Monoclinic PbCd3Se4 from first principles

The starting structure is that of CdSe (P6_3mc), with 1/4 of the Cd replaced by Pb in one ordered arrangement.

How was it computed?
The geometry is from LDA (VASP, 450 eV cutoff) under symmetry constraints. Single-point runs followed with the hybrid HSE06@PBE (GPAW). Values from the machine-learned potential PET-OMat-S+D3(BJ) follow a separate relaxation.

Computing times, on virtual CPUs of a shared server
Method | k-points | One run
LDA (VASP) | 6×4×6 | not given
TPSS (VASP) | 6×4×6 | not given
HSE06@PBE (GPAW) | 4×2×4 | 9.7 min on 2 CPUs
PET-OMat-S+D3(BJ) | n/a | under 1 s on 1 CPU
One run is the wall time to compute the 8-atom cell from scratch, at fixed geometry with those k-points, plus any analysis of its bands, orbitals and charges, which differs between methods.

The HSE06@PBE k-mesh misses a band edge, which was reached by a step of 0.10 eV along the LDA bands. Spin-orbit coupling is left out of the properties listed below, though the crystal holds Pb.

Where are the atoms?
data_PbCd3Se4
_symmetry_space_group_name_H-M 'Cm'
_symmetry_Int_Tables_number 8
_cell_length_a 15.117
_cell_length_b 4.335
_cell_length_c 6.982
_cell_angle_alpha 90
_cell_angle_beta 106.58
_cell_angle_gamma 90
loop_
_atom_site_label
_atom_site_fract_x
_atom_site_fract_y
_atom_site_fract_z
Se1 0.0381 0 0.6852
Se2 0.2947 0 0.6651
Se3 0.5891 0 0.191
Se4 0.8424 0 0.149
Cd1 0.0212 0 0.3091
Cd2 0.769 0 0.4459
Cd3 0.4755 0 0.8048
Pb1 0.2184 0 0.9982

What does the calculation predict?
Property | Method and value
Band gap (eV) | LDA gives 0.91, HSE06@PBE gives 1.68
Formation energy (eV/atom) | LDA gives −0.447, PET-OMat-S+D3(BJ) gives −0.480
Volume per atom (Å³) | LDA gives 27.41, PET-OMat-S+D3(BJ) gives 28.77
Bulk modulus (GPa) | PET-OMat-S+D3(BJ) gives 32

In LDA the gap is indirect; the valence edge is mainly Se p; the conduction edge is mainly Cd s, Se p and Se s.

What is known of its stability?
At 0 K, PET-OMat-S+D3(BJ) finds no imaginary vibration in a supercell of 16 atoms.